Relaxed structures: Fe3Pt2Pd3Ni4

In Fe3Pt2Pd3Ni4, every Ni atom was replaced by Mn, Cu or Ag. Each began in the structure of Fe3Pt2Pd3Ni4, and the atoms and the lattice relaxed within its symmetry.

Fe3Pt2Pd3Ag4 (P2/m), held on the lattice of Fe3Pt2Pd3Ni4, spin-polarized, relaxed in PBEsol:
{"group": "P2/m", "cell": {"a": 5.263, "b": 3.661, "c": 8.294, "beta": 107.78}, "sites": [["Ag", "2m", 0.3237, 0, 0.6636], ["Ag", "2n", 0.1603, 0.5, 0.8322], ["Fe", "1d", 0.5, 0, 0], ["Fe", "2m", 0.1794, 0, 0.3322], ["Pd", "1a", 0, 0, 0], ["Pd", "1f", 0, 0.5, 0.5], ["Pd", "1h", 0.5, 0.5, 0.5], ["Pt", "2n", 0.3383, 0.5, 0.167]]}
